Y2Nb2N4SeS (P3m1)

This crystal was modelled from YNbN2S (P-6m2; itself made from Zr2N2S by substitution) by making a 2 + 2 superlattice of S and Se (0001) planes (on the ordered crystal's own axes).

Quantum ESPRESSO relaxed the cell in PBEsol, with GBRV 1.5 ultrasoft PBEsol pseudopotentials, cutoffs of 40 Ry for the orbitals and 320 Ry for the density, and Gaussian smearing of 0.1 eV. A copy was also relaxed with the machine-learned potential PET-MAD-S 1.6.

Computing times, on virtual CPUs of a shared server
Method | k-points | One run
PBEsol (Quantum ESPRESSO) | 7×7×1 | 3 min on 4 CPUs
r2SCAN (VASP) | 7×7×1 | not given
PET-MAD-S 1.6 | n/a | under 1 s on 1 CPU
One run is the wall time to compute the 20-atom cell from scratch, at fixed geometry with those k-points, plus any analysis of its bands, orbitals and charges, which differs between methods.

The formation energy's elemental references include the S8 molecule.

Formation energy (eV/atom): PBEsol gives −1.459, PET-MAD-S 1.6 gives −1.601
Volume per atom (Å³): PBEsol gives 14.91, PET-MAD-S 1.6 gives 15.30
Bulk modulus (GPa): PET-MAD-S 1.6 gives 154

It has no band gap in PBEsol.

At 0 K, PET-MAD-S 1.6 finds no imaginary vibration in a supercell of 80 atoms.

The crystal is trigonal (P3m1). Its primitive cell in POSCAR format:
Y2Nb2N4SeS
1.0
3.6526 0 0
-1.8263 3.1633 0
0 0 25.8079
N Se S Y Nb
8 2 2 4 4
Direct
0.3333 0.6667 0.1702
0.3333 0.6667 0.671
0.6667 0.3333 0.4018
0.6667 0.3333 0.8908
0.6667 0.3333 0.1031
0.6667 0.3333 0.6043
0.3333 0.6667 0.3347
0.3333 0.6667 0.8241
0 0 0.9969
0 0 0.2522
0 0 0.5031
0 0 0.7477
0.3333 0.6667 0.4296
0.3333 0.6667 0.9182
0.3333 0.6667 0.0759
0.3333 0.6667 0.5763
0.6667 0.3333 0.1769
0.6667 0.3333 0.6776
0.6667 0.3333 0.3283
0.6667 0.3333 0.8172